Relaxed structures: AlGaP2

In AlGaP2, one P atom in 16 was replaced by C or S. All runs used one cell of 32 atoms, in which the atoms and the lattice relaxed.

C substituting for P in AlGaP2 (P-4m2), 1 in 16, relaxed in PBE (VASP):
{"group": "Fmm2", "cell": {"a": 15.407, "b": 15.41, "c": 10.891}, "sites": [["Al", "8d", 0.1071, 0, 0.1073], ["Al", "8d", 0.1272, 0, 0.6255], ["Al", "16e", 0.1236, 0.2491, 0.6272], ["C", "4a", 0, 0, 0.0027], ["Ga", "8c", 0, 0.1072, 0.8933], ["Ga", "8c", 0, 0.1273, 0.3739], ["Ga", "16e", 0.2493, 0.1233, 0.3726], ["P", "4a", 0, 0, 0.5001], ["P", "8b", 0.25, 0.25, 0.0001], ["P", "8c", 0, 0.2459, 0.999], ["P", "8d", 0.2454, 0, 0.0023], ["P", "16e", 0.1219, 0.1235, 0.7538], ["P", "16e", 0.1237, 0.122, 0.245]]}

S substituting for P in AlGaP2 (P-4m2), 1 in 16, relaxed in PBE (VASP):
{"group": "Fmm2", "cell": {"a": 15.515, "b": 15.554, "c": 11.052}, "sites": [["Al", "8d", 0.1256, 0, 0.6245], ["Al", "8d", 0.1261, 0, 0.128], ["Al", "16e", 0.1256, 0.2499, 0.1255], ["Ga", "8c", 0, 0.1249, 0.3757], ["Ga", "8c", 0, 0.1323, 0.8683], ["Ga", "16e", 0.2494, 0.1249, 0.3753], ["P", "4a", 0, 0, 0.5014], ["P", "8b", 0.25, 0.25, 0.0007], ["P", "8c", 0, 0.2494, 0.5027], ["P", "8d", 0.2487, 0, 0.0005], ["P", "16e", 0.1243, 0.1251, 0.249], ["P", "16e", 0.1261, 0.1245, 0.7488], ["S", "4a", 0, 0, 0.0032]]}
